Computed properties of W6C5 (C2/m)

The starting structure is that of Nb6C5 (C2/m), with Nb replaced by W.

How was it computed?
We optimised the atoms and lattice with plane-wave PBEsol in VASP, keeping the symmetry. For comparison we relaxed it with the machine-learned potential PET-MAD-S 1.6.

Computing times, on virtual CPUs of a shared server
Method | k-points | One run
PBEsol (VASP) | 7×7×6 | 4.3 min on 2 CPUs
PET-MAD-S 1.6 | n/a | under 1 s on 1 CPU
One run is the wall time to compute the 11-atom cell from scratch, at fixed geometry with those k-points, plus any analysis of its bands, orbitals and charges, which differs between methods.

The density of states is a broadened average over interpolated bands, and can be 20% or more from the value at the Fermi level itself. The formation energy's elemental references include diamond-cubic C.

What does the calculation predict?
Property | PBEsol | PET-MAD-S 1.6
Formation energy (eV/atom) | 0.067 | 0.122
Volume per atom (Å³) | 10.81 | 10.79
Bulk modulus (GPa) | n/a | 362
Density of states within 0.4 eV of E_F (states/eV per atom) | 0.34 | n/a
Highest phonon at Γ (cm⁻¹) | 732 | 735

It has no band gap in PBEsol, and the states at the Fermi level are mainly W d.

What is known of its stability?
At 0 K, PBEsol finds no imaginary vibration at the zone centre. In PBEsol it is unstable against its elements.

Where are the atoms?
data_W6C5
_symmetry_space_group_name_H-M 'C2/m'
_symmetry_Int_Tables_number 12
_cell_length_a 5.268
_cell_length_b 9.124
_cell_length_c 5.246
_cell_angle_alpha 90
_cell_angle_beta 109.4
_cell_angle_gamma 90
loop_
_atom_site_label
_atom_site_fract_x
_atom_site_fract_y
_atom_site_fract_z
C1 0 0.5 0.5
C2 0 0.336 0
C3 0 0.174 0.5
W1 0.7614 0 0.2309
W2 0.2302 0.1574 0.2304